Relaxed structures: Cd2MnS3

A uniaxial stress strained Cd2MnS3 along [010]. Positive strain is tensile. Indices refer to the conventional cell of the ordered crystal (Imm2). On the cubic axes of the simpler crystal in which Mn and Cd aren't told apart, [010] is of the type <110>. The atoms and the rest of the lattice relaxed, so that the only stress is the imposed one.

Cd2MnS3 (Imm2), +0.75% uniaxial strain along [010], spin-polarized, relaxed in PBEsol (GPAW):
{"group": "Imm2", "cell": {"a": 4.052, "b": 12.186, "c": 5.664}, "sites": [["Cd", "4d", 0, 0.3357, 0.9983], ["Mn", "2a", 0, 0, 0.0007], ["S", "2b", 0, 0.5, 0.728], ["S", "4d", 0, 0.16, 0.7623]]}

Cd2MnS3 (Imm2), +1.5% uniaxial strain along [010], spin-polarized, relaxed in PBEsol (GPAW):
{"group": "Imm2", "cell": {"a": 4.053, "b": 12.276, "c": 5.631}, "sites": [["Cd", "4d", 0, 0.3357, 0.0024], ["Mn", "2a", 0, 0, 0.0003], ["S", "2b", 0, 0.5, 0.2714], ["S", "4d", 0, 0.1602, 0.2367]]}

Cd2MnS3 (Imm2), +2.25% uniaxial strain along [010], spin-polarized, relaxed in PBEsol (GPAW):
{"group": "Imm2", "cell": {"a": 4.053, "b": 12.367, "c": 5.597}, "sites": [["Cd", "4d", 0, 0.3357, 0.9968], ["Mn", "2a", 0, 0, 0.9987], ["S", "2b", 0, 0.5, 0.7291], ["S", "4d", 0, 0.1603, 0.7643]]}

Cd2MnS3 (Imm2), +2.25% uniaxial strain along [010], other dimensions held, spin-polarized, relaxed in PBEsol (GPAW):
{"group": "Imm2", "cell": {"a": 4.052, "b": 12.367, "c": 5.696}, "sites": [["Cd", "4d", 0, 0.3356, 0.003], ["Mn", "2a", 0, 0, 0.0014], ["S", "2b", 0, 0.5, 0.2701], ["S", "4d", 0, 0.1603, 0.2362]]}
